Relaxed structures: Ti3In

The amount of Na in Ti3In was varied, by putting it in place of one Ti atom in cells of 24, 16 and 8 atoms. In each cell the atoms and the lattice relaxed.

Ti3In (P63/mmc), relaxed in LDA (GPAW):
{"group": "P6_3/mmc", "cell": {"a": 5.754, "c": 4.685}, "sites": [["In", "2d", "1/3", "2/3", 0.75], ["Ti", "6h", 0.1648, 0.3296, 0.25]]}

Na substituting for Ti in Ti3In (P63/mmc), 5.56% Na, relaxed in r2SCAN (our DFT code):
24
Lattice="2.9671 -5.1335 -4.797 -5.9263 0 -4.7922 2.9671 5.1335 -4.797" pbc="T T T"
Ti 0.015 -1.682 -10.75
Ti 1.416 0.781 -10.806
Ti -1.5 0.859 -10.789
Ti 1.516 -0.819 -8.45
Ti -2.96 -3.453 -8.39
In 0.007 -3.425 -8.392
Ti 4.454 -0.853 -8.396
Ti -1.517 -0.819 -8.446
In -2.96 1.741 -8.39
Ti -0.006 1.667 -8.401
In 2.967 1.708 -8.393
Ti -1.48 4.281 -8.389
Ti 1.558 -4.353 -5.98
In -2.965 -1.727 -5.983
Na 0.003 -1.731 -5.994
In 2.972 -1.727 -6.005
Ti -4.42 0.859 -5.992
Ti -1.464 0.9 -5.998
Ti 1.471 0.9 -5.99
In 0.003 3.412 -5.994
Ti 2.959 3.451 -6.035
Ti 0.012 1.667 -3.587
Ti -1.51 -0.819 -3.538
Ti 1.524 -0.819 -3.543

Na substituting for Ti in Ti3In (P63/mmc), 5.56% Na, relaxed in PBEsol (our DFT code):
24
Lattice="2.9308 -5.0863 -4.758 -5.8607 0 -4.7575 2.9308 5.0863 -4.758" pbc="T T T"
Ti 0.008 -1.666 -10.673
Ti -1.482 0.846 -10.707
Ti 1.387 0.759 -10.72
Ti -1.503 -0.806 -8.383
Ti 1.488 -0.802 -8.385
Ti -2.93 -3.421 -8.326
In 0.003 -3.389 -8.33
Ti 4.404 -0.833 -8.331
In -2.93 1.728 -8.326
Ti -0.01 1.652 -8.333
In 2.928 1.697 -8.323
Ti -1.472 4.254 -8.322
In 2.935 -1.713 -5.96
Ti -1.447 0.885 -5.954
Ti 2.924 3.421 -5.98
Ti 1.544 -4.327 -5.933
In -2.935 -1.713 -5.935
Na 0 -1.724 -5.947
Ti -4.378 0.846 -5.945
Ti 1.448 0.885 -5.941
In 0 3.377 -5.947
Ti 0.01 1.652 -3.561
Ti -1.487 -0.802 -3.51
Ti 1.504 -0.806 -3.511

Na substituting for Ti in Ti3In (P63/mmc), 5.56% Na, relaxed in r2SCAN+rVV10 (our DFT code):
24
Lattice="2.9566 -5.1168 -4.7825 -5.9069 0 -4.7787 2.9566 5.1168 -4.7825" pbc="T T T"
Ti 1.411 0.781 -10.773
Ti -1.497 0.856 -10.758
Ti 0.012 -1.679 -10.719
Ti -2.951 -3.441 -8.366
In 0.006 -3.413 -8.365
Ti 4.438 -0.85 -8.371
Ti -1.513 -0.818 -8.418
Ti 1.51 -0.817 -8.422
In -2.951 1.734 -8.366
Ti -0.006 1.665 -8.375
In 2.955 1.704 -8.37
Ti -1.476 4.266 -8.365
Ti 1.55 -4.336 -5.962
In -2.955 -1.722 -5.966
Na 0.003 -1.725 -5.977
In 2.96 -1.722 -5.987
Ti -4.405 0.856 -5.974
Ti -1.46 0.896 -5.981
Ti 1.465 0.896 -5.973
In 0.003 3.403 -5.977
Ti 2.949 3.438 -6.016
Ti 0.011 1.665 -3.578
Ti -1.505 -0.817 -3.531
Ti 1.518 -0.818 -3.535

Na substituting for Ti in Ti3In (P63/mmc), 5.56% Na, relaxed in HSE06 (our DFT code):
24
Lattice="2.9549 -5.1353 -4.7831 -5.8943 0 -4.7736 2.9549 5.1353 -4.7831" pbc="T T T"
Ti 1.384 0.793 -10.777
Ti 0.031 -1.722 -10.701
Ti -1.494 0.869 -10.747
Ti -2.941 -3.438 -8.362
In 0.011 -3.442 -8.352
Ti 4.439 -0.873 -8.368
Ti -1.493 -0.821 -8.428
Ti 1.513 -0.822 -8.431
In -2.941 1.729 -8.362
Ti -0.005 1.703 -8.376
In 2.956 1.694 -8.38
Ti -1.471 4.262 -8.365
Ti 1.584 -4.343 -5.956
In -2.949 -1.724 -5.969
Na 0.006 -1.732 -5.975
In 2.962 -1.724 -5.981
Ti -4.388 0.869 -5.976
Ti -1.448 0.911 -5.974
Ti 1.461 0.911 -5.976
In 0.006 3.428 -5.975
Ti 2.937 3.413 -6.032
Ti 0.017 1.703 -3.574
Ti -1.5 -0.822 -3.519
Ti 1.506 -0.821 -3.521

Na substituting for Ti in Ti3In (P63/mmc), 8.33% Na, relaxed in r2SCAN (our DFT code):
16
Lattice="5.9577 0 0 -2.9788 5.1292 0 0 0 9.6052" pbc="T T T"
Ti -1.449 4.292 1.147
Ti 1.449 4.292 1.147
Ti 0 1.635 1.183
In 2.979 1.717 1.184
Ti 1.435 0.876 3.602
Ti 4.523 0.876 3.602
In 0 3.433 3.602
Na 2.979 3.419 3.602
Ti 0 1.635 6.02
In 2.979 1.717 6.02
Ti -1.449 4.292 6.057
Ti 1.449 4.292 6.057
Ti 1.508 0.834 8.405
Ti 4.45 0.834 8.405
In 0 3.379 8.405
Ti 2.979 3.51 8.405

Na substituting for Ti in Ti3In (P63/mmc), 8.33% Na, relaxed in PBEsol (our DFT code):
16
Lattice="5.8859 0 0 -2.943 5.0879 0 0 0 9.5223" pbc="T T T"
Ti -1.436 4.267 1.138
Ti 1.436 4.267 1.138
Ti 0 1.621 1.175
In 2.943 1.708 1.171
Ti 1.411 0.858 3.571
Ti 4.475 0.858 3.571
In 0 3.398 3.571
Na 2.943 3.378 3.571
Ti 0 1.621 5.967
In 2.943 1.708 5.97
Ti -1.436 4.267 6.004
Ti 1.436 4.267 6.004
Ti 1.484 0.822 8.332
Ti 4.402 0.822 8.332
In 0 3.349 8.332
Ti 2.943 3.491 8.332

Na substituting for Ti in Ti3In (P63/mmc), 8.33% Na, relaxed in r2SCAN+rVV10 (our DFT code):
16
Lattice="5.9385 0 0 -2.9693 5.1113 0 0 0 9.5766" pbc="T T T"
Ti -1.445 4.275 1.146
Ti 1.445 4.275 1.146
Ti 0 1.63 1.179
In 2.969 1.711 1.183
Ti 1.433 0.873 3.591
Ti 4.506 0.873 3.591
In 0 3.421 3.591
Na 2.969 3.408 3.591
Ti 0 1.63 6.004
In 2.969 1.711 6
Ti -1.445 4.275 6.037
Ti 1.445 4.275 6.037
Ti 1.503 0.834 8.379
Ti 4.436 0.834 8.379
In 0 3.369 8.379
Ti 2.969 3.495 8.379

Na substituting for Ti in Ti3In (P63/mmc), 8.33% Na, relaxed in HSE06 (our DFT code):
16
Lattice="5.9341 0 0 -2.9671 5.123 0 0 0 9.588" pbc="T T T"
Ti -1.438 4.288 1.139
Ti 1.438 4.288 1.139
Ti 0 1.64 1.175
In 2.967 1.712 1.186
Ti 1.435 0.877 3.596
Ti 4.5 0.877 3.596
In 0 3.424 3.596
Na 2.967 3.421 3.596
Ti 0 1.64 6.016
In 2.967 1.712 6.005
Ti -1.438 4.288 6.052
Ti 1.438 4.288 6.052
Ti 1.51 0.834 8.39
Ti 4.425 0.834 8.39
In 0 3.372 8.39
Ti 2.967 3.492 8.39

Na substituting for Ti in Ti3In (P63/mmc), 16.7% Na, relaxed in r2SCAN (our DFT code):
8
Lattice="0 0 4.8468 5.9482 0 0 -2.9741 5.2037 0" pbc="T T T"
Ti 0 1.653 1.212
In 2.974 1.732 1.212
Ti -1.41 4.396 1.212
Ti 1.41 4.396 1.212
Ti 1.448 0.864 3.635
Ti 4.501 0.864 3.635
In 0 3.454 3.635
Na 2.974 3.455 3.635

Na substituting for Ti in Ti3In (P63/mmc), 16.7% Na, relaxed in PBEsol (our DFT code):
8
Lattice="0 0 4.8018 5.8544 0 0 -2.9272 5.1865 0" pbc="T T T"
Ti 0 1.658 1.2
In 2.927 1.74 1.2
Ti -1.391 4.407 1.2
Ti 1.391 4.407 1.2
Ti 1.419 0.841 3.601
Ti 4.435 0.841 3.601
In 0 3.428 3.601
Na 2.927 3.423 3.601

Na substituting for Ti in Ti3In (P63/mmc), 16.7% Na, relaxed in LDA (GPAW):
8
Lattice="0 0 4.7433 5.7698 0 0 -2.8849 5.1093 0" pbc="T T T"
Ti 0 1.632 1.186
In 2.885 1.721 1.186
Ti -1.373 4.339 1.186
Ti 1.373 4.339 1.186
Ti 1.399 0.828 3.557
Ti 4.371 0.828 3.557
In 0 3.379 3.557
Na 2.885 3.372 3.557

Na substituting for Ti in Ti3In (P63/mmc), 16.7% Na, relaxed in r2SCAN+rVV10 (our DFT code):
8
Lattice="0 0 4.8318 5.9338 0 0 -2.9669 5.1799 0" pbc="T T T"
Ti 0 1.646 1.208
In 2.967 1.725 1.208
Ti -1.408 4.37 1.208
Ti 1.408 4.37 1.208
Ti 1.444 0.863 3.624
Ti 4.49 0.863 3.624
In 0 3.44 3.624
Na 2.967 3.442 3.624

Na substituting for Ti in Ti3In (P63/mmc), 16.7% Na, relaxed in HSE06 (our DFT code):
8
Lattice="0 0 4.846 5.9176 0 0 -2.9588 5.2078 0" pbc="T T T"
Ti 0 1.654 1.212
In 2.959 1.72 1.212
Ti -1.393 4.405 1.212
Ti 1.393 4.405 1.212
Ti 1.44 0.867 3.635
Ti 4.478 0.867 3.635
In 0 3.452 3.635
Na 2.959 3.461 3.635
